Relaxed structures: CuSiO3

The amount of Li in CuSiO3 was varied, by putting it in place of one Si atom in cells of 40 and 20 atoms. In each cell the atoms and the lattice relaxed.

Li substituting for Si in CuSiO3 (Pmma), 12.5% Li, spin-polarized, not the ground state, relaxed in r2SCAN+D3(BJ):
{"group": "Amm2", "cell": {"a": 8.261, "b": 11.324, "c": 9.238}, "sites": [["Cu", "8f", 0.2256, 0.1272, 0.3571], ["Cu", "8f", 0.2462, 0.1232, 0.8751], ["Li", "2a", 0, 0, 0.1208], ["O", "4c", 0.1604, 0, 0.4783], ["O", "4c", 0.1666, 0, 0.9758], ["O", "4c", 0.3359, 0, 0.2581], ["O", "4c", 0.3385, 0, 0.7627], ["O", "4d", 0, 0.1217, 0.6727], ["O", "4d", 0, 0.1458, 0.2175], ["O", "4e", 0.5, 0.1246, 0.5693], ["O", "4e", 0.5, 0.1268, 0.0724], ["O", "8f", 0.16, 0.2439, 0.9888], ["O", "8f", 0.339, 0.2456, 0.7649], ["Si", "2a", 0, 0, 0.5781], ["Si", "2b", 0.5, 0, 0.1639], ["Si", "2b", 0.5, 0, 0.66], ["Si", "4d", 0, 0.2452, 0.0954], ["Si", "4e", 0.5, 0.2481, 0.6645]]}

Li substituting for Si in CuSiO3 (Pmma), 12.5% Li, spin-polarized, not the ground state, relaxed in rVV10:
{"group": "Amm2", "cell": {"a": 8.415, "b": 11.523, "c": 9.408}, "sites": [["Cu", "8f", 0.2291, 0.127, 0.3587], ["Cu", "8f", 0.2467, 0.123, 0.8757], ["Li", "2a", 0, 0, 0.1205], ["O", "4c", 0.1607, 0, 0.4771], ["O", "4c", 0.1665, 0, 0.9763], ["O", "4c", 0.3363, 0, 0.2586], ["O", "4c", 0.3385, 0, 0.7633], ["O", "4d", 0, 0.1212, 0.6685], ["O", "4d", 0, 0.1458, 0.2107], ["O", "4e", 0.5, 0.1245, 0.5735], ["O", "4e", 0.5, 0.1268, 0.0757], ["O", "8f", 0.1602, 0.2453, 0.9872], ["O", "8f", 0.3393, 0.2461, 0.7657], ["Si", "2a", 0, 0, 0.5753], ["Si", "2b", 0.5, 0, 0.1656], ["Si", "2b", 0.5, 0, 0.6629], ["Si", "4d", 0, 0.2458, 0.0927], ["Si", "4e", 0.5, 0.2484, 0.6669]]}

Li substituting for Si in CuSiO3 (Pmma), 25% Li, spin-polarized, not the ground state, relaxed in r2SCAN+D3(BJ):
{"group": "Amm2", "cell": {"a": 8.01, "b": 5.69, "c": 9.165}, "sites": [["Cu", "8f", 0.222, 0.2484, 0.7354], ["Li", "2a", 0, 0, 0.994], ["O", "4c", 0.1545, 0, 0.8452], ["O", "4c", 0.1596, 0, 0.3645], ["O", "4c", 0.3314, 0, 0.1353], ["O", "4c", 0.334, 0, 0.6331], ["O", "4d", 0, 0.2273, 0.5869], ["O", "4e", 0.5, 0.2483, 0.9421], ["Si", "2a", 0, 0, 0.4825], ["Si", "2b", 0.5, 0, 0.0356], ["Si", "2b", 0.5, 0, 0.5321]]}

Li substituting for Si in CuSiO3 (Pmma), 25% Li, spin-polarized, not the ground state, relaxed in rVV10:
{"group": "Amm2", "cell": {"a": 8.212, "b": 5.794, "c": 9.295}, "sites": [["Cu", "8f", 0.2257, 0.2481, 0.7368], ["Li", "2a", 0, 0, 0.9913], ["O", "4c", 0.1583, 0, 0.8457], ["O", "4c", 0.1601, 0, 0.3631], ["O", "4c", 0.333, 0, 0.1367], ["O", "4c", 0.3351, 0, 0.634], ["O", "4d", 0, 0.2277, 0.5796], ["O", "4e", 0.5, 0.2484, 0.9459], ["Si", "2a", 0, 0, 0.4789], ["Si", "2b", 0.5, 0, 0.0381], ["Si", "2b", 0.5, 0, 0.5346]]}
